Relaxed structures from a DFT study of interstitial Ni in BaTiO3 (P4mm)

They can include metastable forms and reference structures, such as a clean host or a free molecule. Learned potentials proposed many of the starting structures, and made any amorphous part.

A periodic cell (Ba12NiO36Ti12, charge +3, net moment 1 μB), relaxed in HSE06:
61
Lattice="-3.972 -7.944 -4.1134 3.972 -7.944 4.1134 -7.944 3.972 4.1134" pbc="T T T"
Ti -6.03 -5.866 -2.216
O -2.02 -11.881 -2.04
O -3.954 -9.789 -2.001
O -5.732 -7.946 -1.982
Ni -3.962 -7.946 -2.018
O -2.194 -7.944 -1.976
O -3.965 -6.103 -1.966
O -7.888 -6.014 -2.021
O -2.034 -4.008 -2.032
Ba -7.951 -3.974 -0.067
Ba -3.973 -11.862 -0.023
Ba -0.047 -7.934 -0.037
Ba -3.977 -4.025 -0.019
O -1.976 -13.903 0.122
O -9.919 -5.955 0.102
O -1.976 -1.989 0.12
O -5.926 -9.898 0.156
O -1.982 -9.926 0.21
O -5.962 -5.957 0.21
O -1.978 -5.957 0.209
O -5.936 -2.017 0.152
Ba -3.964 -7.916 0.551
Ti -5.979 -9.937 1.937
Ti -9.865 -6.061 1.879
Ti -2.05 -2.085 1.905
Ti -5.964 -1.99 1.929
Ti -9.875 -1.891 1.893
Ti -1.953 -9.942 1.984
O 1.944 -7.946 2.017
Ti -5.981 -5.897 1.991
Ti -1.921 -5.947 1.994
O -1.939 -11.958 2.126
O -5.926 -11.933 2.059
O 0.017 -9.959 2.126
O -7.998 -5.903 2.113
O 0.025 -5.932 2.108
O -5.959 -3.949 2.143
O -1.922 -3.93 2.123
O -7.984 -2.021 2.084
O -3.921 -1.954 2.1
O -5.951 -0.012 2.083
O -3.946 -9.951 2.167
O -5.985 -7.943 2.166
O -1.934 -7.94 2.179
O -3.962 -5.918 2.182
Ba -7.962 -7.964 4.032
Ba -3.974 -3.972 4.038
Ba -7.952 0.015 4.026
Ba 0.014 -7.953 4.058
Ba -3.963 -7.933 4.107
Ba -3.93 -0.01 4.067
O -5.983 -9.958 4.238
O -6.017 -5.969 4.224
O -1.932 -5.955 4.22
O -5.983 -1.955 4.207
Ti -6.036 -5.961 5.994
Ti -1.99 -6.006 5.998
Ti -6.005 -1.99 5.981
O -3.963 -6.001 6.131
O -3.988 -1.97 6.155
Ba -3.993 -3.997 7.716

A periodic cell (Ba12NiO36Ti12, charge +2), relaxed in HSE06:
61
Lattice="-3.972 -7.944 -4.1134 3.972 -7.944 4.1134 -7.944 3.972 4.1134" pbc="T T T"
Ti -6.011 -5.915 -2.214
O -2.014 -11.875 -2.037
O -3.954 -9.807 -2.001
O -5.827 -7.945 -1.987
Ni -3.963 -7.944 -2.028
O -2.1 -7.941 -1.983
O -3.966 -6.081 -1.975
O -7.904 -5.999 -2.023
O -2.024 -4.008 -2.032
Ba -7.955 -3.981 -0.062
Ba -3.961 -11.863 -0.03
Ba -0.054 -7.933 -0.036
Ba -3.969 -4.024 -0.026
O -1.977 -13.898 0.12
O -9.922 -5.958 0.102
O -1.976 -1.994 0.117
O -5.926 -9.904 0.161
O -1.981 -9.933 0.209
O -5.958 -5.954 0.208
O -1.978 -5.949 0.206
O -5.939 -2.015 0.151
Ba -3.953 -7.921 0.49
Ti -5.972 -9.935 1.939
Ti -9.888 -6.013 1.884
Ti -5.967 -1.993 1.934
Ti -2.036 -2.033 1.906
Ti -9.895 -1.948 1.896
Ti -1.954 -9.953 1.984
O 1.946 -7.94 2.021
Ti -5.989 -5.912 1.987
Ti -1.942 -5.934 1.991
O -1.946 -11.961 2.132
O -5.932 -11.933 2.061
O 0.015 -9.961 2.126
O -7.98 -5.919 2.114
O 0.024 -5.928 2.11
O -5.96 -3.952 2.143
O -1.932 -3.927 2.129
O -7.97 -2.007 2.083
O -3.932 -1.966 2.099
O -5.95 -0.008 2.082
O -3.954 -9.95 2.167
O -5.975 -7.94 2.163
O -1.94 -7.943 2.179
O -3.955 -5.92 2.181
Ba -7.97 -7.967 4.038
Ba -3.976 -3.965 4.042
Ba -7.959 0.015 4.035
Ba 0.026 -7.954 4.055
Ba -3.967 -7.941 4.102
Ba -3.933 -0.006 4.064
O -5.981 -9.951 4.235
O -6.01 -5.972 4.227
O -1.938 -5.955 4.224
O -5.982 -1.952 4.208
Ti -6.017 -5.982 6.002
Ti -1.978 -5.999 6.005
Ti -6.003 -1.979 5.988
O -3.969 -6.002 6.136
O -3.985 -1.966 6.16
Ba -3.998 -3.993 7.754

A periodic cell (Ba12NiO36Ti12, charge +1, net moment 1 μB), relaxed in HSE06:
61
Lattice="-3.972 -7.944 -4.1134 3.972 -7.944 4.1134 -7.944 3.972 4.1134" pbc="T T T"
Ti -5.984 -5.943 -2.196
Ni -3.955 -7.946 -2.08
O -1.981 -11.9 -2.026
O -3.951 -9.954 -2
O -5.967 -7.945 -1.987
O -1.947 -7.941 -1.985
O -7.92 -5.966 -2.017
O -3.961 -5.936 -1.978
O -1.988 -3.982 -2.026
Ba -7.955 -3.978 -0.055
Ba -3.957 -11.882 -0.029
Ba -0.041 -7.934 -0.032
Ba -3.968 -4.005 -0.021
O -1.973 -13.903 0.133
O -5.925 -9.905 0.149
O -9.927 -5.955 0.117
O -5.94 -2.008 0.143
O -1.974 -1.987 0.128
O -1.982 -9.933 0.196
O -5.956 -5.958 0.195
O -1.979 -5.951 0.193
Ba -3.953 -7.919 0.436
Ti -5.973 -9.934 1.931
Ti -9.927 -5.985 1.902
Ti -9.928 -1.982 1.911
Ti -5.975 -1.992 1.935
Ti -2.017 -2.002 1.922
Ti -1.965 -9.963 1.98
O -7.944 -9.917 2.05
O 1.953 -7.939 2.033
Ti -6.011 -5.923 1.981
Ti -1.96 -5.925 1.985
O -5.934 -11.924 2.065
O -1.974 -11.938 2.134
O 0.018 -9.96 2.122
O -7.955 -5.955 2.116
O 0.027 -5.93 2.109
O -5.967 -3.962 2.138
O -1.965 -3.951 2.132
O -7.945 -1.975 2.087
O -3.946 -1.994 2.107
O -5.937 0.003 2.084
O -3.958 -9.939 2.154
O -5.961 -7.952 2.152
O -1.95 -7.946 2.166
O -3.954 -5.937 2.168
Ba -7.968 -7.968 4.047
Ba -3.979 -3.968 4.041
Ba -7.962 0.017 4.039
Ba 0.024 -7.955 4.057
Ba -3.97 -7.947 4.103
Ba -3.953 0 4.065
O -5.98 -9.951 4.243
O -6.001 -5.975 4.221
O -1.938 -5.959 4.218
O -5.98 -1.954 4.209
Ti -6.01 -5.995 6.004
Ti -1.965 -5.993 6.004
Ti -6.003 -1.966 5.994
O -3.957 -5.992 6.141
Ba -3.998 -3.992 7.763

A periodic cell (Ba12NiO36Ti12), relaxed in HSE06:
61
Lattice="-3.972 -7.944 -4.1134 3.972 -7.944 4.1134 -7.944 3.972 4.1134" pbc="T T T"
Ti -5.931 -5.985 -2.209
O -3.991 -9.932 -1.994
O -5.965 -7.933 -2.035
O -3.977 -5.966 -2.011
O -7.927 -5.944 -2.03
O -1.987 -7.93 -1.571
Ba -7.641 -3.965 -0.162
Ba -4.037 -7.948 0.005
Ba -3.956 -3.961 -0.039
O -1.995 -13.887 0.1
O -1.965 -10.018 0.088
O -5.969 -9.904 0.132
O -5.94 -5.984 0.149
O -9.936 -5.854 0.078
O -1.992 -5.848 0.13
O -2.021 -2.018 0.143
O -5.925 -1.944 0.141
Ni -9.944 -3.981 0.762
Ti -5.977 -9.984 1.946
Ti -1.968 -9.924 1.872
Ti -1.997 -5.95 1.926
O -1.97 -7.942 2.041
O 1.929 -7.936 2.036
Ti -5.962 -5.991 1.967
Ti -9.923 -5.936 2.032
Ti -9.919 -2.01 2.027
Ti -5.94 -1.979 1.962
Ti -1.987 -2.005 1.961
O -1.924 -11.924 2.08
O -3.932 -9.94 2.067
O 0.003 -9.931 2.068
O -5.954 -7.944 2.138
O -7.942 -5.959 2.111
O -3.963 -5.963 2.111
O -0.011 -5.934 2.083
O -5.944 -3.956 2.089
O -2.003 -3.951 2.146
O -7.944 -1.971 2.113
O -3.983 -1.967 2.128
O -5.957 0.029 2.128
Ba 3.662 -7.965 3.912
Ba -7.928 -8.002 4.059
Ba -3.97 -7.98 4.067
Ba -0.025 -7.942 4.056
Ba -7.887 -3.955 4.099
Ba -3.975 -3.976 4.059
Ba -0.011 -3.986 4.067
Ba -3.982 0.034 4.071
Ba -7.936 0.053 4.064
O -5.954 -10.039 4.195
O -5.966 -5.966 4.186
O -1.981 -5.983 4.235
O -5.97 -1.964 4.198
Ti -5.983 -6.005 5.983
Ti -5.988 -1.942 5.996
Ti -1.981 -5.954 6.056
O -1.989 -3.962 6.121
O -5.969 -7.922 6.153
O -4.001 -5.951 6.178
O -3.993 -1.991 6.185
O -5.965 -0.011 6.157

A periodic cell (Ba12NiO36Ti12, charge +1, net moment 1 μB), relaxed in HSE06:
61
Lattice="-3.972 -7.944 -4.1134 3.972 -7.944 4.1134 -7.944 3.972 4.1134" pbc="T T T"
Ti -5.961 -5.971 -2.183
O -1.998 -11.898 -2.015
O -3.989 -9.938 -2.007
O -5.977 -7.933 -2.009
O -3.968 -5.97 -2.037
O -7.924 -5.933 -1.976
O -2 -3.976 -2.027
O -1.981 -7.94 -1.94
Ba -3.994 -7.949 -0.069
Ba -7.492 -3.953 -0.058
Ba -3.952 -3.972 -0.053
Ba -7.925 -7.919 -0.024
O -2.042 -13.887 0.126
O -1.98 -9.927 0.074
O -9.943 -5.962 0.133
O -2 -5.93 0.111
O -5.957 -9.96 0.175
O -5.899 -5.989 0.165
Ni -9.928 -3.96 0.191
O -2.063 -2.026 0.171
O -5.888 -1.936 0.188
Ti -1.979 -9.901 1.867
Ti -1.997 -5.96 1.91
Ti -5.98 -9.937 1.967
O 1.913 -7.932 2.029
Ti -9.934 -5.989 1.975
Ti -5.933 -6.005 1.982
Ti -9.926 -1.965 1.959
Ti -5.915 -1.974 2
Ti -2.008 -2.03 1.976
O -1.922 -11.907 2.059
O -7.969 -9.932 2.1
O -3.914 -9.935 2.095
O 0.009 -9.933 2.059
O -5.939 -7.958 2.125
O -1.963 -7.935 2.075
O -7.931 -5.969 2.092
O -3.946 -5.977 2.126
O -0.01 -5.927 2.082
O -5.922 -3.958 2.127
O -2.009 -3.971 2.125
O -7.948 -1.972 2.105
O -5.948 0.039 2.145
O -5.961 -11.9 2.23
O -3.971 -1.972 2.178
Ba 3.531 -7.973 4.004
Ba -7.934 -3.965 4.033
Ba -7.961 -7.979 4.059
Ba -3.935 -7.968 4.077
Ba -0.061 -7.943 4.056
Ba -3.975 -3.989 4.095
Ba -0.017 -3.977 4.084
Ba -7.962 0.03 4.06
O -5.943 -9.907 4.229
O -5.958 -5.989 4.189
O -5.974 -1.948 4.214
O -1.975 -5.934 4.3
Ti -5.996 -5.994 5.977
Ti -6.006 -1.965 6.002
Ti -1.982 -5.977 6.09
O -4.02 -5.95 6.216

A periodic cell (Ba12NiO36Ti12, net moment 2 μB), relaxed in HSE06:
61
Lattice="-3.972 -7.944 -4.1134 3.972 -7.944 4.1134 -7.944 3.972 4.1134" pbc="T T T"
Ti -5.981 -5.94 -2.19
Ni -3.978 -7.949 -2.075
O -1.995 -11.899 -2.03
O -3.959 -9.95 -1.999
O -5.977 -7.945 -1.995
O -1.972 -7.942 -1.988
O -7.916 -5.962 -2.016
O -3.973 -5.944 -1.975
O -2.007 -3.984 -2.03
Ba -3.958 -11.882 -0.027
Ba -0.037 -7.935 -0.037
Ba -7.944 -3.975 -0.045
Ba -3.97 -4.006 -0.018
O -1.973 -13.902 0.128
O -5.93 -9.906 0.141
O -9.928 -5.953 0.109
O -5.943 -2.007 0.129
O -1.975 -1.988 0.123
O -1.981 -9.934 0.191
O -5.959 -5.957 0.182
O -1.977 -5.948 0.188
Ba -3.949 -7.919 0.436
Ti -5.959 -9.934 1.941
Ti -9.91 -5.987 1.907
Ti -9.908 -1.978 1.916
Ti -5.959 -1.991 1.943
Ti -2.014 -2.005 1.928
Ti -1.955 -9.961 1.989
O 1.944 -7.939 2.034
Ti -5.995 -5.925 1.988
Ti -1.949 -5.927 1.994
O -5.936 -11.918 2.064
O -1.972 -11.936 2.127
O 0.01 -9.959 2.127
O -5.967 -7.948 2.149
O -7.977 -5.956 2.116
O 0.021 -5.93 2.114
O -5.973 -3.965 2.136
O -1.961 -3.95 2.129
O -7.975 -1.98 2.091
O -3.94 -2 2.109
O -5.941 0.003 2.083
O -3.954 -9.936 2.153
O -1.944 -7.942 2.159
O -3.948 -5.938 2.168
Ba -3.972 -3.972 4.039
Ba -7.957 0.018 4.041
Ba -7.961 -7.967 4.051
Ba 0.021 -7.957 4.066
Ba -3.957 -7.947 4.113
Ba -3.945 0 4.066
O -5.982 -9.95 4.235
O -6.004 -5.974 4.215
O -1.944 -5.956 4.209
O -5.983 -1.955 4.202
Ti -5.992 -5.991 6.009
Ti -1.952 -5.991 6.016
Ti -5.987 -1.967 5.999
O -3.992 -5.993 6.147
O -3.995 -1.969 6.165
Ba -3.989 -3.991 7.773

A periodic cell (Ba12NiO36Ti12, charge +4, net moment 2 μB), relaxed in DD-RSH-CAM:
61
Lattice="-3.972 -7.944 -4.1134 3.972 -7.944 4.1134 -7.944 3.972 4.1134" pbc="T T T"
Ti -6.093 -5.804 -2.084
O -3.936 -9.719 -1.952
O -5.799 -7.941 -1.969
Ni -3.931 -7.945 -2.016
O -2.125 -7.945 -1.998
O -7.923 -5.973 -1.992
O -2.045 -4.002 -2.024
O -3.931 -6.172 -1.916
Ba -0.069 -7.942 -0.059
Ba -8.014 -3.942 -0.062
Ba -3.967 -11.866 -0.002
Ba -3.966 -4.011 -0.011
O -5.942 -9.863 0.081
O -9.957 -5.968 0.11
O -5.971 -5.982 0.134
O -1.978 -9.929 0.238
O -5.955 -2.011 0.153
O -1.972 -1.927 0.237
O -1.96 -13.998 0.267
O -1.975 -5.952 0.25
Ba -3.935 -7.906 0.572
Ti -6.002 -9.903 1.893
Ti -9.859 -6.062 1.875
Ti -5.983 -5.872 1.95
Ti -5.995 -1.969 1.915
Ti -9.869 -1.883 1.88
Ti -1.963 -9.928 1.999
Ti -1.892 -5.967 2.016
Ti -2.112 -2.146 2.005
O -1.948 -11.938 2.148
O 0.019 -9.951 2.136
O -3.964 -9.946 2.143
O -6.006 -7.981 2.119
O -8.011 -5.935 2.084
O 0.02 -5.943 2.132
O -6.002 -3.983 2.097
O 1.935 -3.952 2.079
O -1.937 -3.949 2.15
O -7.996 -2.003 2.073
O -3.963 -1.994 2.12
O -5.965 -0.02 2.067
O -1.952 -7.937 2.19
O -4.032 -5.926 2.165
Ba -7.987 -7.978 4.025
Ba -4.021 -4.001 4.033
Ba -7.98 0.034 4.031
Ba 0.003 -7.955 4.065
Ba -3.997 -7.926 4.092
Ba -4.008 -0.006 4.084
O -6.009 -9.932 4.237
O -6.05 -5.981 4.205
O -1.954 -5.961 4.215
O -6.024 -1.964 4.197
Ti -6.021 -1.998 5.948
Ti -6.068 -5.959 5.961
Ti -2.029 -5.992 5.986
O -3.97 -5.998 6.12
O -6.006 -3.979 6.113
O -1.99 -3.976 6.134
O -4.007 -1.976 6.125
Ba -3.995 -3.989 7.692

A periodic cell (Ba12NiO36Ti12, charge +3, net moment 1 μB), relaxed in DD-RSH-CAM:
61
Lattice="-3.972 -7.944 -4.1134 3.972 -7.944 4.1134 -7.944 3.972 4.1134" pbc="T T T"
Ti -6.035 -5.875 -2.226
O -2.02 -11.873 -2.049
O -3.953 -9.775 -2.009
O -5.746 -7.946 -1.989
Ni -3.961 -7.947 -2.01
O -2.18 -7.944 -1.985
O -3.963 -6.118 -1.975
O -7.886 -6.011 -2.028
O -2.032 -4.017 -2.043
Ba -7.949 -3.975 -0.073
Ba -3.973 -11.851 -0.021
Ba -0.059 -7.932 -0.035
Ba -3.976 -4.036 -0.025
O -1.977 -13.894 0.123
O -9.915 -5.963 0.1
O -1.978 -2.001 0.123
O -5.922 -9.899 0.173
O -1.984 -9.929 0.231
O -5.958 -5.954 0.232
O -1.979 -5.952 0.234
O -5.934 -2.02 0.161
Ba -3.96 -7.911 0.57
Ti -5.978 -9.934 1.943
Ti -9.859 -6.053 1.867
Ti -2.056 -2.077 1.898
Ti -5.963 -1.991 1.928
Ti -9.869 -1.901 1.88
Ti -1.953 -9.949 1.992
O 1.945 -7.947 2.014
Ti -5.981 -5.891 1.999
Ti -1.916 -5.94 2.006
O -1.938 -11.967 2.124
O -5.932 -11.934 2.063
O 0.02 -9.962 2.124
O -8.002 -5.906 2.111
O 0.027 -5.928 2.107
O -5.964 -3.947 2.144
O -1.925 -3.921 2.125
O -7.987 -2.014 2.077
O -3.921 -1.961 2.095
O -5.949 -0.012 2.074
O -3.944 -9.947 2.17
O -5.979 -7.946 2.167
O -1.938 -7.94 2.185
O -3.967 -5.917 2.19
Ba -7.965 -7.963 4.022
Ba -3.977 -3.971 4.041
Ba -7.953 0.015 4.021
Ba 0.018 -7.954 4.051
Ba -3.962 -7.928 4.109
Ba -3.919 -0.013 4.064
O -5.982 -9.954 4.236
O -6.023 -5.97 4.226
O -1.93 -5.954 4.224
O -5.987 -1.952 4.211
Ti -6.043 -5.966 5.989
Ti -1.987 -6.007 5.997
Ti -6.007 -1.982 5.977
O -3.957 -6.001 6.129
O -3.99 -1.975 6.157
Ba -3.999 -4.002 7.698

A periodic cell (Ba12NiO36Ti12, charge +2), relaxed in DD-RSH-CAM:
61
Lattice="-3.972 -7.944 -4.1134 3.972 -7.944 4.1134 -7.944 3.972 4.1134" pbc="T T T"
Ti -6.012 -5.914 -2.224
O -2.013 -11.873 -2.042
O -3.951 -9.802 -2.015
O -5.822 -7.946 -2.001
Ni -3.962 -7.945 -2.026
O -2.104 -7.939 -1.997
O -3.963 -6.087 -1.987
O -7.899 -5.999 -2.027
O -2.025 -4.01 -2.038
Ba -7.948 -3.98 -0.064
Ba -3.966 -11.855 -0.034
Ba -0.059 -7.932 -0.038
Ba -3.972 -4.03 -0.028
O -1.98 -13.892 0.12
O -9.914 -5.963 0.098
O -1.98 -2 0.119
O -5.925 -9.903 0.176
O -1.983 -9.933 0.229
O -5.958 -5.954 0.229
O -1.98 -5.949 0.229
O -5.937 -2.019 0.158
Ba -3.957 -7.916 0.512
Ti -5.974 -9.935 1.945
Ti -9.886 -6.015 1.87
Ti -5.967 -1.995 1.932
Ti -2.037 -2.036 1.9
Ti -9.893 -1.946 1.88
Ti -1.951 -9.959 1.993
O 1.947 -7.942 2.021
Ti -5.996 -5.905 1.998
Ti -1.935 -5.928 2.004
O -1.946 -11.964 2.129
O -5.933 -11.933 2.066
O 0.018 -9.961 2.127
O -7.986 -5.918 2.114
O 0.027 -5.928 2.11
O -5.961 -3.95 2.147
O -1.932 -3.924 2.129
O -7.973 -2.006 2.079
O -3.929 -1.966 2.098
O -5.948 -0.007 2.077
O -3.951 -9.95 2.167
O -5.976 -7.943 2.165
O -1.941 -7.943 2.181
O -3.956 -5.92 2.185
Ba -7.969 -7.961 4.034
Ba -3.973 -3.965 4.04
Ba -7.959 0.013 4.027
Ba 0.02 -7.955 4.053
Ba -3.965 -7.937 4.108
Ba -3.925 -0.008 4.061
O -5.979 -9.95 4.229
O -6.015 -5.971 4.229
O -1.933 -5.953 4.228
O -5.983 -1.951 4.213
Ti -6.028 -5.985 5.997
Ti -1.975 -6.003 6.002
Ti -6.008 -1.976 5.985
O -3.966 -5.998 6.135
O -3.986 -1.97 6.164
Ba -4 -3.999 7.744

A periodic cell (Ba12NiO36Ti12, charge +1, net moment 1 μB), relaxed in DD-RSH-CAM:
61
Lattice="-3.972 -7.944 -4.1134 3.972 -7.944 4.1134 -7.944 3.972 4.1134" pbc="T T T"
Ti -5.965 -5.966 -2.182
O -1.998 -11.902 -2.015
O -3.988 -9.941 -2.003
O -5.974 -7.929 -2.006
O -1.982 -7.938 -1.965
O -3.97 -5.966 -2.034
O -7.924 -5.933 -1.975
O -2.001 -3.971 -2.029
Ba -3.988 -7.946 -0.074
Ba -7.492 -3.951 -0.053
Ba -3.952 -3.97 -0.051
Ba -7.928 -7.918 -0.027
O -2.043 -13.89 0.139
O -1.981 -9.926 0.074
O -9.944 -5.974 0.148
O -1.999 -5.932 0.115
Ni -9.926 -3.964 0.148
O -5.957 -9.955 0.179
O -5.901 -5.989 0.182
O -2.063 -2.026 0.187
O -5.888 -1.934 0.211
Ti -1.98 -9.9 1.857
Ti -1.996 -5.96 1.902
Ti -5.978 -9.933 1.958
O 1.915 -7.932 2.03
Ti -9.934 -5.998 1.977
Ti -5.928 -6.008 1.988
Ti -9.927 -1.954 1.959
Ti -5.91 -1.969 2.012
Ti -2.009 -2.03 1.979
O -1.925 -11.901 2.06
O -7.966 -9.934 2.098
O -3.91 -9.935 2.092
O 0.008 -9.933 2.054
O -5.941 -7.959 2.122
O -1.962 -7.936 2.068
O -7.929 -5.974 2.095
O -3.941 -5.977 2.125
O -0.009 -5.929 2.079
O -5.926 -3.956 2.13
O -2.007 -3.974 2.125
O -7.947 -1.967 2.108
O -5.949 0.041 2.144
O -5.962 -11.899 2.202
O -3.967 -1.973 2.181
Ba 3.525 -7.975 4.012
Ba -7.939 -3.966 4.026
Ba -7.965 -7.981 4.057
Ba -3.934 -7.971 4.067
Ba -0.061 -7.946 4.053
Ba -3.977 -3.991 4.092
Ba -0.014 -3.981 4.086
Ba -7.965 0.031 4.06
O -5.943 -9.899 4.243
O -5.957 -5.991 4.195
O -5.974 -1.948 4.223
O -1.974 -5.942 4.31
Ti -5.998 -5.99 5.971
Ti -6.007 -1.965 6
Ti -1.981 -5.979 6.087
O -4.021 -5.95 6.214

A periodic cell (Ba12NiO36Ti12), relaxed in DD-RSH-CAM:
61
Lattice="-3.972 -7.944 -4.1134 3.972 -7.944 4.1134 -7.944 3.972 4.1134" pbc="T T T"
Ti -5.933 -5.986 -2.211
O -3.989 -9.926 -1.996
O -5.967 -7.926 -2.03
O -3.976 -5.97 -2.018
O -7.925 -5.944 -2.022
O -1.987 -7.924 -1.623
Ba -7.616 -3.962 -0.149
Ba -3.953 -3.963 -0.051
Ba -4.03 -7.945 -0.006
O -2.008 -13.895 0.112
O -1.972 -9.998 0.089
O -9.937 -5.907 0.09
O -1.994 -5.862 0.139
O -5.964 -9.909 0.151
O -5.929 -5.978 0.166
O -2.03 -2.015 0.168
O -5.919 -1.946 0.167
Ni -9.941 -3.993 0.672
Ti -5.982 -9.985 1.949
Ti -1.97 -9.919 1.861
Ti -1.999 -5.95 1.921
O -1.974 -7.942 2.044
O 1.925 -7.939 2.036
Ti -5.96 -5.995 1.971
Ti -9.926 -5.922 2.016
Ti -9.917 -2.018 2.006
Ti -5.934 -1.981 1.971
Ti -1.99 -2.006 1.965
O -1.922 -11.918 2.066
O 1.973 -11.883 2.053
O -3.923 -9.939 2.073
O 0 -9.93 2.062
O -5.954 -7.936 2.13
O -7.943 -5.953 2.104
O -3.95 -5.96 2.113
O -0.013 -5.937 2.082
O -5.94 -3.952 2.097
O -1.997 -3.955 2.14
O 1.98 -3.998 2.056
O -7.951 -1.974 2.112
O -3.978 -1.968 2.137
O -5.958 0.03 2.123
Ba 3.645 -7.969 3.919
Ba -0.041 -7.946 4.05
Ba -7.935 -7.998 4.051
Ba -3.967 -7.982 4.067
Ba -7.896 -3.954 4.09
Ba -3.973 -3.979 4.064
Ba -0.012 -3.984 4.062
Ba -3.98 0.035 4.073
Ba -7.938 0.05 4.058
O -5.951 -9.997 4.21
O -5.964 -5.969 4.186
O -5.968 -1.962 4.205
O -1.98 -5.981 4.262
Ti -5.985 -6.009 5.972
Ti -5.995 -1.937 5.994
Ti -1.978 -5.96 6.064
O -1.986 -3.956 6.148
O -4.006 -5.95 6.181
O -3.987 -1.994 6.187

A periodic cell (Ba12NiO36Ti12, charge +1, net moment 1 μB), relaxed in DD-RSH-CAM:
61
Lattice="-3.972 -7.944 -4.1134 3.972 -7.944 4.1134 -7.944 3.972 4.1134" pbc="T T T"
Ti -5.988 -5.938 -2.199
Ni -3.959 -7.946 -2.061
O -1.976 -11.902 -2.029
O -3.947 -9.95 -2.007
O -5.966 -7.943 -1.995
O -1.954 -7.939 -1.992
O -7.92 -5.963 -2.021
O -3.958 -5.94 -1.984
O -1.984 -3.98 -2.027
Ba -7.961 -3.978 -0.056
Ba -3.96 -11.879 -0.039
Ba -0.047 -7.936 -0.036
Ba -3.972 -4.012 -0.023
O -1.974 -13.901 0.143
O -9.923 -5.958 0.125
O -1.976 -1.99 0.139
O -5.929 -9.909 0.158
O -1.98 -9.937 0.209
O -5.961 -5.957 0.208
O -1.976 -5.949 0.207
O -5.941 -2.01 0.154
Ba -3.955 -7.92 0.429
Ti -5.971 -9.931 1.931
Ti -9.924 -5.99 1.897
Ti -9.923 -1.977 1.905
Ti -5.976 -1.991 1.935
Ti -2.022 -2.005 1.921
Ti -1.964 -9.963 1.983
O -7.942 -9.918 2.046
O 1.955 -7.94 2.029
Ti -6.014 -5.921 1.985
Ti -1.959 -5.921 1.991
O -5.934 -11.922 2.06
O -1.976 -11.936 2.132
O 0.022 -9.963 2.12
O -7.956 -5.958 2.116
O 0.029 -5.929 2.106
O -5.975 -3.961 2.135
O -1.966 -3.95 2.13
O -7.943 -1.973 2.087
O -3.947 -1.995 2.104
O -5.935 0.005 2.08
O -3.957 -9.945 2.152
O -5.968 -7.952 2.151
O -1.945 -7.945 2.165
O -3.953 -5.935 2.169
Ba -7.965 -7.973 4.049
Ba -3.982 -3.971 4.029
Ba -7.958 0.021 4.04
Ba 0.024 -7.956 4.056
Ba -3.967 -7.947 4.096
Ba -3.949 -0.001 4.056
O -5.977 -9.949 4.249
O -6 -5.974 4.227
O -1.937 -5.956 4.225
O -5.978 -1.956 4.216
Ti -6.012 -5.997 6
Ti -1.961 -5.993 6.001
Ti -6.005 -1.964 5.991
O -3.954 -5.991 6.136
Ba -3.996 -3.994 7.767

A periodic cell (Ba12NiO36Ti12, net moment 2 μB), relaxed in DD-RSH-CAM:
61
Lattice="-3.972 -7.944 -4.1134 3.972 -7.944 4.1134 -7.944 3.972 4.1134" pbc="T T T"
Ti -5.986 -5.945 -2.203
O -1.987 -11.89 -2.05
Ni -3.956 -7.97 -2.072
O -3.935 -9.966 -2.032
O -5.953 -7.961 -2.007
O -1.959 -7.958 -2.021
O -7.829 -5.969 -2.005
O -3.945 -5.966 -1.975
O -2.028 -4 -2.034
Ba -7.932 -3.966 -0.055
Ba -3.962 -11.878 -0.031
Ba -0.054 -7.935 -0.035
Ba -3.968 -4.015 -0.026
O -1.956 -13.9 0.121
O -5.915 -9.883 0.145
O -9.925 -5.965 0.063
O -1.995 -1.992 0.142
O -1.981 -9.927 0.207
O -5.943 -5.957 0.209
O -1.98 -5.953 0.238
O -5.944 -2.029 0.152
Ba -3.946 -7.906 0.434
Ti -5.944 -9.939 1.934
Ti -9.917 -5.994 1.865
Ti -9.922 -1.976 1.891
Ti -5.966 -1.961 1.948
Ti -2.022 -2.006 1.926
Ti -1.942 -9.966 1.99
O 1.931 -7.923 2.034
Ti -6 -5.914 1.997
O -1.954 -11.926 2.121
O -5.924 -11.814 2.071
O -0.006 -9.947 2.14
O -7.982 -5.961 2.087
Ti -1.947 -5.921 2.05
O 0.031 -5.916 2.116
O -1.961 -3.943 2.136
O -7.982 -1.998 2.087
O -3.939 -2.019 2.111
O -5.942 -0.107 2.099
O -3.948 -9.913 2.16
O -5.959 -7.928 2.163
O -1.949 -7.937 2.179
O -3.963 -5.931 2.18
O -5.979 -3.997 2.153
Ba -7.966 -7.962 4.04
Ba -3.97 -3.971 4.045
Ba -7.983 -0.002 4.042
Ba -3.956 -7.933 4.117
Ba 0.01 -7.938 4.064
Ba -3.92 -0.012 4.068
O -5.983 -9.938 4.229
O -6.033 -5.972 4.212
O -1.952 -5.934 4.185
O -5.987 -1.97 4.212
Ti -5.99 -5.998 5.995
Ti -5.992 -1.969 5.993
Ti -1.955 -5.981 6.055
O -4.099 -6.001 6.15
O -3.997 -1.953 6.153
Ba -3.999 -3.985 7.751
